Relaxed structures: PbI2

In PbI2, one I atom in 24 (site 3 of 6) was replaced by S, Se or Te. All runs used one cell of 36 atoms, in which the atoms and the lattice relaxed.

S substituting for I (site 3 of 6) in PbI2 (P3m1), 1 in 24, spin-polarized, relaxed in r2SCAN+rVV10:
{"group": "P3m1", "cell": {"a": 9.021, "c": 21.256}, "sites": [["I", "1b", "1/3", "2/3", 0.2449], ["I", "1b", "1/3", "2/3", 0.9099], ["I", "1c", "2/3", "1/3", 0.0894], ["I", "1c", "2/3", "1/3", 0.424], ["I", "1c", "2/3", "1/3", 0.7521], ["I", "3d", 0.0058, 0.5029, 0.5753], ["I", "3d", 0.1647, 0.3295, 0.4245], ["I", "3d", 0.1652, 0.3305, 0.7554], ["I", "3d", 0.1663, 0.3327, 0.0893], ["I", "3d", 0.3341, 0.1671, 0.9096], ["I", "3d", 0.3355, 0.1677, 0.2447], ["Pb", "1a", 0, 0, 0.3337], ["Pb", "1a", 0, 0, 0.9989], ["Pb", "1b", "1/3", "2/3", 0.6667], ["Pb", "3d", 0.0004, 0.5002, 0.335], ["Pb", "3d", 0.3128, 0.1564, 0.6606], ["Pb", "3d", 0.5001, 0.0001, 0.9996], ["S", "1a", 0, 0, 0.5984]]}

S substituting for I (site 3 of 6) in PbI2 (P3m1), 1 in 24, spin-polarized, relaxed in rVV10:
{"group": "P3m1", "cell": {"a": 9.127, "c": 20.963}, "sites": [["I", "1b", "1/3", "2/3", 0.2424], ["I", "1b", "1/3", "2/3", 0.9075], ["I", "1c", "2/3", "1/3", 0.0925], ["I", "1c", "2/3", "1/3", 0.427], ["I", "1c", "2/3", "1/3", 0.7532], ["I", "3d", 0.0057, 0.5028, 0.5726], ["I", "3d", 0.1638, 0.3275, 0.4277], ["I", "3d", 0.1655, 0.331, 0.7583], ["I", "3d", 0.1662, 0.3323, 0.0924], ["I", "3d", 0.3348, 0.1674, 0.907], ["I", "3d", 0.3364, 0.1682, 0.2421], ["Pb", "1a", 0, 0, 0.3334], ["Pb", "1a", 0, 0, 0.9987], ["Pb", "1b", "1/3", "2/3", 0.6681], ["Pb", "3d", 0.0007, 0.5004, 0.3355], ["Pb", "3d", 0.312, 0.156, 0.6593], ["Pb", "3d", 0.5001, 0.0002, 0.9999], ["S", "1a", 0, 0, 0.5927]]}

Se substituting for I (site 3 of 6) in PbI2 (P3m1), 1 in 24, spin-polarized, relaxed in r2SCAN+rVV10:
{"group": "P3m1", "cell": {"a": 9.033, "c": 21.24}, "sites": [["I", "1b", "1/3", "2/3", 0.2452], ["I", "1b", "1/3", "2/3", 0.9102], ["I", "1c", "2/3", "1/3", 0.0895], ["I", "1c", "2/3", "1/3", 0.4241], ["I", "1c", "2/3", "1/3", 0.7529], ["I", "3d", 0.0045, 0.5022, 0.5757], ["I", "3d", 0.1649, 0.3297, 0.4247], ["I", "3d", 0.1651, 0.3303, 0.7552], ["I", "3d", 0.1664, 0.3329, 0.0895], ["I", "3d", 0.334, 0.167, 0.91], ["I", "3d", 0.3354, 0.1677, 0.2451], ["Pb", "1a", 0, 0, 0.334], ["Pb", "1a", 0, 0, 0.9994], ["Pb", "1b", "1/3", "2/3", 0.6677], ["Pb", "3d", 0.0004, 0.5002, 0.3352], ["Pb", "3d", 0.3175, 0.1588, 0.6608], ["Pb", "3d", 0.5, 0.0001, 0.9998], ["Se", "1a", 0, 0, 0.5894]]}

Se substituting for I (site 3 of 6) in PbI2 (P3m1), 1 in 24, spin-polarized, relaxed in rVV10:
{"group": "P3m1", "cell": {"a": 9.144, "c": 20.942}, "sites": [["I", "1b", "1/3", "2/3", 0.2425], ["I", "1b", "1/3", "2/3", 0.9077], ["I", "1c", "2/3", "1/3", 0.0925], ["I", "1c", "2/3", "1/3", 0.4268], ["I", "1c", "2/3", "1/3", 0.7548], ["I", "3d", 0.0046, 0.5023, 0.5731], ["I", "3d", 0.164, 0.328, 0.4276], ["I", "3d", 0.1652, 0.3304, 0.7582], ["I", "3d", 0.1663, 0.3327, 0.0926], ["I", "3d", 0.3344, 0.1672, 0.9074], ["I", "3d", 0.3362, 0.1681, 0.2423], ["Pb", "1a", 0, 0, 0.3333], ["Pb", "1a", 0, 0, 0.9993], ["Pb", "1b", "1/3", "2/3", 0.6687], ["Pb", "3d", 0.0006, 0.5003, 0.3354], ["Pb", "3d", 0.3174, 0.1587, 0.66], ["Pb", "3d", 0.5, 0.0001, 0], ["Se", "1a", 0, 0, 0.5843]]}

Te substituting for I (site 3 of 6) in PbI2 (P3m1), 1 in 24, spin-polarized, relaxed in r2SCAN+rVV10:
{"group": "P3m1", "cell": {"a": 9.065, "c": 21.227}, "sites": [["I", "1b", "1/3", "2/3", 0.2449], ["I", "1b", "1/3", "2/3", 0.9109], ["I", "1c", "2/3", "1/3", 0.0895], ["I", "1c", "2/3", "1/3", 0.4232], ["I", "1c", "2/3", "1/3", 0.7559], ["I", "3d", 0.0017, 0.5009, 0.5769], ["I", "3d", 0.1656, 0.3313, 0.7553], ["I", "3d", 0.1657, 0.3314, 0.4237], ["I", "3d", 0.1666, 0.3332, 0.0896], ["I", "3d", 0.3335, 0.1667, 0.9108], ["I", "3d", 0.3345, 0.1673, 0.2448], ["Pb", "1a", 0, 0, 0], ["Pb", "1a", 0, 0, 0.3336], ["Pb", "1b", "1/3", "2/3", 0.6686], ["Pb", "3d", 0.0001, 0.5001, 0.3343], ["Pb", "3d", 0.3253, 0.1627, 0.6626], ["Pb", "3d", 0.5, 0, 0.0001], ["Te", "1a", 0, 0, 0.579]]}

Te substituting for I (site 3 of 6) in PbI2 (P3m1), 1 in 24, spin-polarized, relaxed in rVV10:
{"group": "P3m1", "cell": {"a": 9.175, "c": 20.948}, "sites": [["I", "1b", "1/3", "2/3", 0.2421], ["I", "1b", "1/3", "2/3", 0.9084], ["I", "1c", "2/3", "1/3", 0.0925], ["I", "1c", "2/3", "1/3", 0.4258], ["I", "1c", "2/3", "1/3", 0.7586], ["I", "3d", 0.0019, 0.501, 0.5744], ["I", "3d", 0.1653, 0.3307, 0.4262], ["I", "3d", 0.1658, 0.3315, 0.7584], ["I", "3d", 0.1665, 0.333, 0.0925], ["I", "3d", 0.3338, 0.1669, 0.9083], ["I", "3d", 0.335, 0.1675, 0.2418], ["Pb", "1a", 0, 0, 0], ["Pb", "1a", 0, 0, 0.3329], ["Pb", "1b", "1/3", "2/3", 0.669], ["Pb", "3d", 0, 0.5, 0.3342], ["Pb", "3d", 0.3251, 0.1626, 0.6625], ["Pb", "3d", 0.5, 0.0001, 0.0002], ["Te", "1a", 0, 0, 0.5752]]}
